TaCr3Al2C2 (P3m1)

The starting structure is a calculated one from the Open Quantum Materials Database.

Method
We optimised the atoms and lattice with plane-wave r2SCAN in our DFT code, keeping the symmetry. For comparison we relaxed it with the hybrid HSE06 (our DFT code), PBEsol (our DFT code) and the hybrid HSEsol+SOC (our DFT code).

Computing times, on virtual CPUs of a shared AMD EPYC server
Method | k-points | One run
r2SCAN (our DFT code) | 16×16×3 | 97 s on 1 CPU
PBEsol (our DFT code) | 16×16×3 | 43 s on 2 CPUs
MS-PBEl (VASP) | 16×16×3 | not given
r2SCAN+rVV10 (our DFT code) | 16×16×3 | 62 s on 1 CPU
HSE06 (our DFT code) | 13×13×3 | 1.7 min on 6 CPUs
HSEsol+SOC (our DFT code) | 13×13×3 | 5 min on 16 CPUs
One run is the wall time to compute the 8-atom cell from scratch, at fixed geometry with those k-points, plus any analysis of its bands, orbitals and charges, which differs between methods.

The properties listed below are for a state with no moment on Cr. The formation energy's elemental references include diamond-cubic C. HSE06 tends to make a metal's bands too wide and its moments too large, so a GGA is often nearer to measurement. HSEsol+SOC tends to make a metal's bands too wide and its moments too large, so a GGA is often nearer to measurement. HSEsol is HSE06's screened hybrid on PBEsol in place of PBE. The density of states is a broadened average over interpolated bands, and can be 20% or more from the value at the Fermi level itself.

Structure
The crystal is trigonal (P3m1). Its primitive cell in extended XYZ format, in Å:
8
Lattice="2.9044 0 0 -1.4522 2.5153 0 0 0 12.9359" pbc="T T T"
C 1.452 0.838 5.378
C 1.452 0.838 11.557
Al 0 0 8.48
Al 0 1.677 2.305
Cr 0 0 4.339
Cr 0 1.677 6.412
Cr 0 1.677 10.569
Ta 0 0 12.927

Properties
Property | r2SCAN | HSE06 | PBEsol | HSEsol+SOC
Formation energy (eV/atom) | −0.175 | 0.131 | −0.274 | n/a
Volume per atom (Å³) | 11.81 | 11.61 | 11.69 | 11.39
Bulk modulus (GPa) | 200 | 209 | 198 | n/a
Density of states at E_F (states/eV per atom) | 0.66 | 0.31 | 0.74 | 0.32
Shear modulus (GPa) | 141 | 150 | 137 | n/a
Debye temperature from elasticity (K) | 635 | 652 | 626 | n/a

It has no band gap in r2SCAN, and the states at the Fermi level are mainly Cr d. It has none in HSE06 or HSEsol+SOC either. The machine-learned potential SevenNet-l3i5 disagrees on the shear modulus, giving 67 GPa. RPA@r2SCAN in the program VASP has no result, as it didn't converge within the allowed steps.

Stability
At 0 K, PBEsol finds no imaginary vibration at the zone centre.